Crystal record: V2SiGe (Immm)

V2SiGe was derived from Ti2SiGe (Immm; itself made from TiSi by substitution) by replacing Ti by V.

How was it computed?
The geometry is from r2SCAN (VASP, 500 eV cutoff) under symmetry constraints. Values from PBEsol (VASP) follow a separate relaxation.

Computing times, on virtual CPUs of a shared Intel Xeon server
Method | k-points | One run
r2SCAN (VASP) | 12×12×12 | 3.5 min on 2 CPUs
PBEsol (VASP) | 12×12×12 | 2.7 min on 1 CPU
LAK (VASP) | 12×12×12 | 6.4 min on 1 CPU
One run is the wall time to compute the 4-atom cell from scratch, at fixed geometry with those k-points, plus any analysis of its bands, orbitals and charges, which differs between methods.

A machine-learned potential finds that this structure, once disturbed, distorts and gains at least 48 meV per atom. The Fermi velocity is from interpolated bands, which at times puts it 10 to 20% too low. The density of states is a broadened average over interpolated bands, and can be 20% or more from the value at the Fermi level itself.

Where are the atoms?
The crystal is orthorhombic (Immm). Its primitive cell in POSCAR format:
V2SiGe
1.0
-1.6603 2.1777 3.725
1.6603 -2.1777 3.725
1.6603 2.1777 -3.725
Si V Ge
1 2 1
Direct
0.5 0.5 0
0.2553 0.7553 0.5
0.7447 0.2447 0.5
0 0 0

What does the calculation predict?
Formation energy (eV/atom): r2SCAN gives −0.191, PBEsol gives −0.263
Volume per atom (Å³): r2SCAN gives 13.47, PBEsol gives 13.30
Density of states at E_F (states/eV per atom): r2SCAN gives 0.68, PBEsol gives 0.71
Mean Fermi velocity (10⁵ m/s): r2SCAN gives 4.5, PBEsol gives 4.2

It has no band gap in r2SCAN, and the states at the Fermi level are mainly V d. The machine-learned potential SevenNet-l3i5 has no result, as it relaxes the parent to another structure.